Relaxed structures: Cd3Zn2S3Se2

Films of Cd3Zn2S3Se2 with (11-20) faces were cut to different thicknesses. Each has the bulk's composition, and bare surfaces. Indices refer to the conventional cell of the ordered crystal (R3m). The in-plane lattice was held at the bulk's, and all atoms relaxed.

The (11-20) surface of Cd3Zn2S3Se2 (R3m), 4.1 Å film, relaxed in PBEsol (Quantum ESPRESSO):
20
Lattice="16.7965 0.0001 0 -0.9829 6.9684 0 0 0 15.0327" pbc="T T F"
S 15.539 1.131 6.302
S 8.651 2.558 6.297
S 1.772 3.998 6.285
Se 11.826 5.414 6.348
Se 4.944 6.828 6.347
Cd -0.426 3.29 7.148
Zn 13.534 0.576 7.177
Zn 6.65 1.989 7.177
Cd 9.51 4.681 7.209
Cd 2.623 6.119 7.22
Cd 10.001 1.197 7.823
Cd 3.115 2.635 7.813
Zn 13.042 4.061 7.856
Zn 6.159 5.474 7.856
Cd -0.917 6.774 7.885
S 2.263 0.513 8.748
Se 12.318 1.93 8.685
Se 5.435 3.344 8.685
S 15.048 4.615 8.731
S 8.159 6.043 8.735

The (11-20) surface of Cd3Zn2S3Se2 (R3m), 6.1 Å film, relaxed in PBEsol (Quantum ESPRESSO):
30
Lattice="16.7965 0.0001 0 -0.9829 6.9684 0 0 0 17.0655" pbc="T T F"
S 15.639 1.016 6.336
S 8.764 2.427 6.341
S 1.921 3.841 6.319
Se 11.973 5.269 6.393
Se 5.084 6.691 6.394
Cd -0.411 3.299 6.831
Cd 9.519 4.702 6.861
Cd 2.631 6.126 6.866
Zn 13.539 0.536 6.965
Zn 6.66 1.956 6.967
Cd 16.554 0.126 8.533
S 2.279 0.461 8.533
Cd 9.683 1.527 8.533
Se 12.316 1.905 8.533
Cd 2.787 2.947 8.533
Se 5.43 3.318 8.533
Zn 12.774 4.372 8.533
S 15.102 4.605 8.533
Zn 5.881 5.784 8.533
S 8.207 6.017 8.533
Zn 13.539 0.536 10.101
Zn 6.66 1.956 10.098
Cd -0.411 3.299 10.235
Cd 9.519 4.702 10.205
Cd 2.631 6.126 10.2
S 15.639 1.016 10.729
S 8.764 2.427 10.725
S 1.921 3.841 10.746
Se 11.973 5.269 10.673
Se 5.084 6.691 10.671

The (11-20) surface of Cd3Zn2S3Se2 (R3m), 8.1 Å film, relaxed in PBEsol (Quantum ESPRESSO):
40
Lattice="16.7965 0.0001 0 -0.9829 6.9684 0 0 0 19.0982" pbc="T T F"
S 15.627 1.035 6.279
S 8.743 2.451 6.281
S 1.895 3.863 6.255
Se 11.967 5.27 6.385
Se 5.094 6.686 6.387
Cd -0.387 3.27 6.939
Zn 13.578 0.506 7.046
Cd 9.552 4.658 7.006
Cd 2.681 6.072 7.006
Zn 6.695 1.925 7.051
Cd 16.637 0.057 8.342
Cd 9.766 1.453 8.328
Cd 2.866 2.868 8.328
Zn 12.831 4.29 8.422
Zn 5.945 5.701 8.427
S 2.328 0.42 8.625
Se 12.364 1.855 8.606
Se 5.469 3.267 8.608
S 15.132 4.572 8.614
S 8.244 5.981 8.638
S 15.623 1.087 10.484
S 8.735 2.497 10.461
S 1.837 3.904 10.473
Se 11.872 5.339 10.492
Se 4.978 6.752 10.491
Zn 13.323 0.806 10.677
Zn 6.436 2.217 10.671
Cd 16.145 3.541 10.756
Cd 9.274 4.937 10.771
Cd 2.374 6.353 10.77
Zn 6.204 5.409 12.047
Cd 10.043 1.174 12.092
Cd 3.172 2.588 12.092
Zn 13.087 3.991 12.052
Cd -0.878 6.754 12.159
Se 12.458 1.786 12.713
Se 5.585 3.202 12.711
S 2.387 0.379 12.843
S 15.135 4.519 12.82
S 8.252 5.936 12.817
